Computed properties of Sc4ZrNi5 (P4/mmm)

The starting structure is a calculated one from the Alexandria database (agm003644326).

Our DFT code relaxed the cell in r2SCAN, with our DFT code's soft PAW datasets, plane waves to 500 eV, Gaussian smearing of 0.1 eV. That geometry also served for the hybrid HSE06 (our DFT code). A copy was also relaxed with PBEsol (our DFT code) and the machine-learned potential MACE-MPA-0.

Computing times, on virtual CPUs of a shared AMD EPYC server
Method | k-points | One run
r2SCAN (our DFT code) | 11×11×2 | 54 s on 1 CPU
r2SCAN (VASP) | 11×11×2 | not given
PBEsol (our DFT code) | 11×11×2 | 38 s on 1 CPU
r2SCAN (our DFT code, second run) | 11×11×2 | 32 s on 1 CPU
HSE06 (our DFT code) | 10×10×2 | 54 s on 6 CPUs
HSE12s (our DFT code) | 10×10×2 | 79 s on 6 CPUs
MACE-MPA-0 | n/a | under 1 s on 1 CPU
One run is the wall time to compute the 10-atom cell from scratch, at fixed geometry with those k-points, plus any analysis of its bands, orbitals and charges, which differs between methods.

The properties listed below are for a state with no moment on Ni. HSE06 tends to make a metal's bands too wide and its moments too large, so a GGA is often nearer to measurement. The density of states is a broadened average over interpolated bands, and can be 20% or more from the value at the Fermi level itself.

Tetragonal, P4/mmm (No. 123), with a = 3.147 Å, c = 15.944 Å
Sc 2g (0, 0, 0.2031), 2g (0, 0, 0.4010)
Ni 1d (1/2, 1/2, 1/2), 2h (1/2, 1/2, 0.0966), 2h (1/2, 1/2, 0.3020)
Zr 1a (0, 0, 0)

At 0 K, PBEsol finds no imaginary vibration at the zone centre.

Formation energy (eV/atom): r2SCAN gives −0.453, PBEsol gives −0.472, MACE-MPA-0 gives −0.470
Volume per atom (Å³): r2SCAN gives 15.79, PBEsol gives 15.38, MACE-MPA-0 gives 16.22
Bulk modulus (GPa): PBEsol gives 119, MACE-MPA-0 gives 108
Density of states at E_F (states/eV per atom): r2SCAN gives 0.75, HSE06 gives 0.55, PBEsol gives 0.81
Shear modulus (GPa): PBEsol gives 48, MACE-MPA-0 gives 43
Debye temperature from elasticity (K): PBEsol gives 376, MACE-MPA-0 gives 358
Highest phonon at Γ (cm⁻¹): PBEsol gives 263, MACE-MPA-0 gives 230

It has no band gap in r2SCAN, and the states at the Fermi level are mainly Ni d and Sc d. It has none in HSE06 or HSE12s either.